Crystal record: NaFeTiF6 (P321)

The starting structure is that of LiMnVF6 (P321), with Mn replaced by Fe, Li replaced by Na, and V replaced by Ti.

Method
VASP relaxed the atoms and the lattice in PBE+U, with PBE PAW potentials (F, Na_pv, Ti_pv, Fe_pv), a 520 eV cutoff, Gaussian smearing of 0.05 eV, U = 5.3 eV on Fe d and 3×3×5 k-points along the computed cell's own vectors. r2SCAN was run once at that geometry, with no U, from the same starting spins. The spins are collinear and spin–orbit coupling is left out, so no moment has an orbital part. An atom's moment is the part within a sphere round it, so the atoms' moments needn't add up to the cell's. In a test, such moments on V to Ni lay typically 0.2 to 0.4 μB from measured ordered moments. In a test, a search of spin orders like the one below ended with antiparallel spins for three in four known antiferromagnets, and with parallel ones for seven in eight ferromagnets.

Computing times, on virtual CPUs of a shared Intel Xeon server
Method | k-points | Work | Runs | Total CPU time
PBE+U (VASP) | 3×3×5 | 1 cell of 27 atoms, relaxed | 7 | 26 h
r2SCAN (VASP) | 3×3×5 | 1 cell of 27 atoms, fixed geometry | 1 | 15 h
A total includes any relaxation, mostly from another method's geometry, and further runs for band edges, spin states, other properties or references, whose cells and meshes can differ.

The PBE+U formation energy is against the pure elements, each relaxed by the same method but with no U on Fe. It includes the fitted corrections of Wang et al. (2021) that the Materials Project uses: −0.462 eV for each F and −2.256 eV for each Fe. In a test on known compounds, such values lay typically 0.05 eV per atom from measured enthalpies, and over 0.18 in one case of ten. It doesn't show whether the crystal is stable against other compounds.

Structure
The crystal is trigonal (P321). Its 27-atom cell in JSON:
{"lattice_angstrom": [[9.2124, 0.0, 0.0], [-4.6062, 7.9782, 0.0], [0.0, 0.0, 4.7539]], "species": ["F", "F", "F", "F", "F", "F", "F", "F", "F", "F", "F", "F", "F", "F", "F", "F", "F", "F", "Na", "Na", "Na", "Ti", "Ti", "Ti", "Fe", "Fe", "Fe"], "fractional": [[0.5216, 0.0904, 0.737], [0.5688, 0.4784, 0.737], [0.9096, 0.4312, 0.737], [0.4312, 0.9096, 0.263], [0.4784, 0.5688, 0.263], [0.0904, 0.5216, 0.263], [0.2035, 0.7849, 0.7387], [0.5813, 0.7965, 0.7387], [0.2151, 0.4187, 0.7387], [0.4187, 0.2151, 0.2613], [0.7965, 0.5813, 0.2613], [0.7849, 0.2035, 0.2613], [0.2416, 0.1196, 0.7537], [0.878, 0.7584, 0.7537], [0.8804, 0.122, 0.7537], [0.122, 0.8804, 0.2463], [0.7584, 0.878, 0.2463], [0.1196, 0.2416, 0.2463], [0.0, 0.0, 0.0], [0.3333, 0.6667, 0.5059], [0.6667, 0.3333, 0.4941], [0.6876, 0.6876, 0.5], [0.0, 0.3124, 0.5], [0.3124, 0.0, 0.5], [0.3539, 0.3539, 0.0], [0.0, 0.6461, 0.0], [0.6461, 0.0, 0.0]]}

Spin moments in μB, in the same order of atoms:
PBE+U: −0.01 0.02 0.02 −0.01 0.02 0.02 0.03 −0.01 0.02 0.03 0.02 −0.01 0.01 0.01 −0.01 0.01 −0.01 0.01 0.00 0.00 0.00 0.92 0.92 0.92 3.80 3.80 −3.79
r2SCAN: −0.02 0.03 0.03 −0.02 0.03 0.03 0.04 −0.03 0.04 0.04 0.04 −0.03 0.01 0.02 −0.02 0.01 −0.02 0.02 0.00 0.00 0.00 0.92 0.92 0.93 3.72 3.72 −3.70

Results
Net spin moment of the 27-atom cell: PBE+U gives 7.00 μB, r2SCAN gives 7.00 μB
Formation energy: PBE+U gives −3.137 eV/atom
Volume: PBE+U gives 12.94 Å³ per atom

In PBE+U the state given has antiparallel spins that don't cancel, and a gap at the computed k-points. Its spins started with sizes of 0.6 μB on Ti and 5 μB on Fe. The crystal was first relaxed from a start with parallel spins, and two other patterns of signs were then tried at that geometry. The lower lay 2 meV per atom of Fe or Ti below the first state, so it was relaxed in its turn and is the one given. The first had parallel spins, with a net moment of 15.00 μB for this cell. So small a difference leaves the true order open. The relaxation kept the symmetry of the atoms and their starting spins. Any distortions of under 0.02 Å were then averaged out.